Crystal record: Mn7Sn (Fm-3m)

Mn7Sn was derived from Cu7Ge (Fm-3m) by replacing Cu by Mn, then replacing Ge by Sn.

Structure relaxed by r2SCAN in the program VASP. Also run on that structure: TM (VASP) and LDA (VASP). Relaxed separately: the machine-learned potential PET-OMat-S.

Computing times, on virtual CPUs of a shared Intel Xeon server
Method | k-points | One run
r2SCAN (VASP) | 8×8×8 | not given
r2SCAN (GPAW) | 8×8×8 | 5.6 min on 8 CPUs
LDA (VASP) | 8×8×8 | not given
TM (VASP) | 8×8×8 | not given
PET-OMat-S | n/a | under 1 s on 1 CPU
PBEsol+DMFT (w2dynamics) | 12×12×12 | not given
One run is the wall time to compute the 8-atom cell from scratch, at fixed geometry with those k-points, plus any analysis of its bands, orbitals and charges, which differs between methods. DMFT's k-points and times are for primitive cells, which can have fewer atoms, and one run covers its bands and all the iterations of its loop.

r2SCAN tends to overstate a metal's moments. The formation energy's elemental references include antiferromagnetic fcc Mn. TM is Tao and Mo's meta-GGA, which comes from an expansion of the density matrix. The density of states is a broadened average over interpolated bands, and can be 20% or more from the value at the Fermi level itself. The spins were started parallel, and another order may lie lower.

Formation energy (eV/atom): r2SCAN gives 0.121, PET-OMat-S gives 0.137
Spin moment per atom (μB): r2SCAN gives 3.37, TM gives 3.09, LDA gives 2.87
Volume per atom (Å³): r2SCAN gives 16.24, PET-OMat-S gives 13.02
Bulk modulus (GPa): PET-OMat-S gives 223
Density of states at E_F (states/eV per atom): r2SCAN gives 0.95, TM gives 0.98, LDA gives 1.59

It has no band gap in r2SCAN, and the states at the Fermi level are mainly Mn d. Dynamical mean-field theory (PBEsol+DMFT in w2dynamics; U = 6 eV and J = 0.76 eV on Mn d) describes the paramagnet at 600 K. Such results depend on U and J. The paramagnet is a bad metal, in which d electrons of Mn scatter too strongly to form quasiparticles, so it has no mass enhancement. It has unscreened d moments of up to 3.7 μB.

At 0 K, PET-OMat-S finds no imaginary vibration in a supercell of 64 atoms. In r2SCAN it is unstable against its elements.

data_Mn7Sn
_symmetry_space_group_name_H-M 'Fm-3m'
_symmetry_Int_Tables_number 225
_cell_length_a 8.04
_cell_length_b 8.04
_cell_length_c 8.04
_cell_angle_alpha 90
_cell_angle_beta 90
_cell_angle_gamma 90
loop_
_atom_site_label
_atom_site_fract_x
_atom_site_fract_y
_atom_site_fract_z
Mn1 0 0 0
Mn2 0 0.25 0.25
Sn1 0 0 0.5